Relaxed structures: Hf2Se3Te

One point defect at a time was put into Hf2Se3Te: Te vacancy; H interstitial. The perfect cell has 24 atoms. Its lattice was held, and the atoms relaxed.

A neutral Te vacancy in Hf2Se3Te (P3m1), 24-atom cell, relaxed in PBE+D3(BJ) (VASP):
{"group": "P3m1", "cell": {"a": 7.485, "c": 12.497}, "sites": [["Hf", "1b", "1/3", "2/3", 0.0031], ["Hf", "1b", "1/3", "2/3", 0.4876], ["Hf", "3d", 0.3324, 0.1662, 0.4852], ["Hf", "3d", 0.333, 0.1665, 0.0043], ["Se", "1a", 0, 0, 0.1307], ["Se", "1c", "2/3", "1/3", 0.3662], ["Se", "1c", "2/3", "1/3", 0.8784], ["Se", "3d", 0.0008, 0.5004, 0.13], ["Se", "3d", 0.1661, 0.3322, 0.8775], ["Se", "3d", 0.1664, 0.3327, 0.3641], ["Te", "3d", 0.5011, 0.0023, 0.6376]]}

A neutral H interstitial in Hf2Se3Te (P3m1), 24-atom cell, relaxed in PBE+D3(BJ) (VASP):
25
Lattice="7.4846 0 0 -3.7423 6.4818 0 0 0 12.4965" pbc="T T T"
Hf -0.033 0.067 0.062
Hf 3.711 0.072 0.07
Hf -1.901 3.31 0.071
Hf 1.843 3.308 0.07
Se -0.029 2.227 1.639
Se 3.712 2.229 1.645
Se -1.903 5.473 1.639
Se 1.843 5.472 1.638
Se 5.602 1.126 4.517
Se -0.045 4.382 4.523
Se 3.701 4.418 4.517
Se 1.835 1.146 4.562
Hf 5.559 3.296 6.018
Hf 3.726 0.076 6.051
Hf 7.429 0.054 6.103
Hf 1.854 3.319 6.051
H 0.74 0.513 7.872
Te 3.669 2.205 7.95
Te -0.082 2.368 8.01
Te -1.807 5.356 8.01
Te 1.86 5.481 7.976
Se 1.842 1.15 10.978
Se 5.58 1.151 10.983
Se -0.026 4.392 10.996
Se 3.712 4.387 10.983
